Cs2SnI3Br (I4mm)

Cs2SnI3Br was derived from Cs2SnCl3Br (I4mm) by replacing Cl by I.

r2SCAN: meta-GGA DFT (our DFT code), gave the structure
HSE06: hybrid DFT (VASP), at the r2SCAN geometry
PBEsol: plane-wave DFT (our DFT code), relaxed for itself

Computing times, on virtual CPUs of a shared AMD EPYC server
Method | k-points | One run
r2SCAN (our DFT code) | 4×4×4 | 71 s on 1 CPU
PBEsol (our DFT code) | 4×4×4 | 37 s on 1 CPU
r2SCAN+D3(BJ) (GPAW) | 4×4×4 | not given
HSE06 (VASP) | 3×3×3 | not given
DSH+SOC (our DFT code) | 3×3×3 | 3.7 min on 6 CPUs
One run is the wall time to compute the 7-atom cell from scratch, at fixed geometry with those k-points, plus any analysis of its bands, orbitals and charges, which differs between methods. One run of DSH+SOC (our DFT code) leaves out the run for its permittivity. Semilocal runs correct the energies, forces and stresses of HSE06 (VASP) for a coarse k-mesh, and a single run's time leaves them out.

A machine-learned potential finds that this structure, once disturbed, distorts and gains at least 13 meV per atom. Spin-orbit coupling is left out of the properties listed below, though the crystal holds I. The formation energy's elemental references include the Br2 molecule and the I2 molecule. The HSE06 k-mesh is coarse, which can put its gap about 0.05 eV off.

The crystal is tetragonal (I4mm). Its primitive cell in JSON:
{"lattice_angstrom": [[0.0, -6.219, 0.0], [-6.219, 0.0, 0.0], [3.1095, -3.1095, -9.3832]], "species": ["I", "I", "I", "Br", "Sn", "Cs", "Cs"], "fractional": [[0.4727, 0.5273, 0.0546], [0.6397, 0.8603, 0.7206], [0.1397, 0.3603, 0.7206], [0.7988, 0.2012, 0.4024], [0.6461, 0.3539, 0.7079], [0.9932, 0.0068, 0.0136], [0.2737, 0.7263, 0.4525]]}

Sn has 1 Br at 2.87 and 5 I at 3.11 to 3.25 Å.

At 0 K, r2SCAN finds a vibration that is very soft or unstable.

Property | r2SCAN | HSE06 | PBEsol
Band gap (eV) | 1.14 | 1.37 | 0.84
Formation energy (eV/atom) | −1.442 | n/a | −1.328
Volume per atom (Å³) | 51.84 | n/a | 49.47
Harmonic-mean electron mass (m_e) | 0.174 | 0.178 | 0.146
Harmonic-mean hole mass (m_e) | 0.14 | 0.14 | 0.12
Highest TO phonon at Γ (cm⁻¹) | 118 | n/a | 121

In r2SCAN the gap is direct; the valence edge is mainly I p and Sn s; the conduction edge is mainly Sn p.